La2WO6 (P21/c)

The starting structure is a calculated one from the Alexandria database (agm005742307).

Structure relaxed by HSE06 in our DFT code. Relaxed separately: the machine-learned potential CHGNet 0.3.0, the hybrid HISS (our DFT code) and PBEsol (our DFT code).

Computing times, on virtual CPUs of a shared AMD EPYC server
Method | k-points | One run
HSE06 (our DFT code) | 5×4×3 | 68 s on 4 CPUs
PBEsol (our DFT code) | 5×4×3 | 53 s on 1 CPU
r2SCAN (our DFT code) | 5×4×3 | 89 s on 1 CPU
r2SCAN+rVV10 (our DFT code) | 5×4×3 | 69 s on 1 CPU
TASK (VASP) | 5×4×3 | not given
HISS (our DFT code) | 3×2×2 | 96 s on 1 CPU
G0W0@HSE06 (VASP) | 2×2×1 | not given
CHGNet 0.3.0 | n/a | under 1 s on 1 CPU
One run is the wall time to compute the 18-atom cell from scratch, at fixed geometry with those k-points, plus any analysis of its bands, orbitals and charges, which differs between methods. Semilocal runs correct the energies, forces and stresses of HISS (our DFT code) for a coarse k-mesh, and a single run's time leaves them out.

HISS is a doubly range-separated hybrid on PBE, with exact exchange only at middle range.

The crystal is monoclinic (P21/c). Its primitive cell in extended XYZ format, in Å:
18
Lattice="5.6378 0 -0.0081 0 6.1093 0 -4.8751 0 8.13" pbc="T T T"
O -3.127 3.558 5.763
O 3.889 2.551 2.359
O 1.452 0.504 6.424
O -0.689 5.606 1.698
O -1.592 1.513 4.846
O 2.354 4.597 3.276
O -0.083 4.567 7.341
O 0.846 1.542 0.781
O -0.843 4.043 4.442
O 1.605 2.066 3.68
O -0.832 0.988 7.745
O 1.595 5.121 0.377
La 0.404 3.517 2.111
La 0.359 2.593 6.011
La 2.796 0.462 1.946
La -2.034 5.647 6.176
W -2.438 3.055 4.065
W 0 0 0

La has 7 O at 2.37 to 2.69 Å; W has 6 O at 1.90 to 1.92 Å.

Property | Method and value
Formation energy (eV/atom) | HSE06 gives −3.043, PBEsol gives −3.030
Bulk modulus (GPa) | CHGNet 0.3.0 gives 52, HISS gives 60, PBEsol gives 58
Shear modulus (GPa) | CHGNet 0.3.0 gives 25, HISS gives 35, PBEsol gives 32

At 0 K, PBEsol finds no imaginary vibration at the zone centre.